Computed properties of TaVGe (P3m1)

This crystal was modelled from TaVC (P3m1; itself made from Ta2C by substitution) by replacing C by Ge.

The DFT code relaxed the cell in PBEsol, with the DFT code's soft PAW datasets, plane waves to 420 eV, Gaussian smearing of 0.1 eV. A copy was also relaxed with the machine-learned potential PET-MAD-S 1.6.

Computing times, on virtual CPUs of a shared Intel Xeon (Granite Rapids) server
Method | k-points | One run
PBEsol | 12×12×7 | 27 s on 1 CPU
r2SCAN | 12×12×7 | 51 s on 1 CPU
PET-MAD-S 1.6 | n/a | under 1 s on 1 CPU
One run is the wall time to compute the 3-atom cell from scratch, at fixed geometry with those k-points, plus any analysis of its bands, orbitals and charges, which differs between methods.

PBEsol: This metal's shear constants change too much with the k-mesh or smearing to give. The plasma energy is the unscreened one, from the bands' slopes on the Fermi surface, which was sampled on a fine grid of its own, and not on the k-mesh. It is not the plasmon's energy, which is shifted by transitions between bands. Among metals that have been measured, Drude fits to optical data mostly come within 10% of such values for simple and noble metals. They are up to about 40% lower for transition metals and their compounds, and lower still for strongly correlated ones. The mean over directions is a root mean square. Spin-orbit coupling can matter with Ta: in tests on metals with 5d elements, it lowered the plasma energy by 5% typically and 17% at most. The product ρλ of resistivity and mean free path follows from the Fermi surface alone, which was sampled on a fine grid of its own, and not on the k-mesh. It assumes one mean free path λ for all electrons, and gives neither ρ nor λ by itself. The smaller it is, the less resistivity a thin film's or wire's surfaces add. As a guide to real films it is rough: among metals that have been measured, fits to resistivity against thickness match it for some, and are larger for most, at times tenfold. The mean over directions is a harmonic one. Spin-orbit coupling can matter with Ta: in tests on W and Pt, it raised ρλ by 10 to 25%.

{"space_group": "P3m1 (No. 156)", "abc_angstrom": [3.107, 3.107, 5.754], "angles": [90, 90, 120], "sites": [["Ge", "1a", 0, 0, 0.9874], ["V", "1c", 0.6667, 0.3333, 0.6734], ["Ta", "1b", 0.3333, 0.6667, 0.3392]]}

At 0 K, PBEsol finds an imaginary vibration in a supercell of 54 atoms, which may only come from too few k-points. In PBEsol it is unstable against its elements.

Property | PBEsol | PET-MAD-S 1.6
Formation energy (eV/atom) | 0.081 | 0.072
Volume per atom (Å³) | 16.04 | 16.15
Drude plasma energy (mean over directions), in eV | 3.59 | n/a
Resistivity times mean free path, ρλ (mean over directions), in 10⁻¹⁶ Ω m² | 14.3 | n/a

It has no band gap in PBEsol, and the states at the Fermi level are mainly V d and Ta d.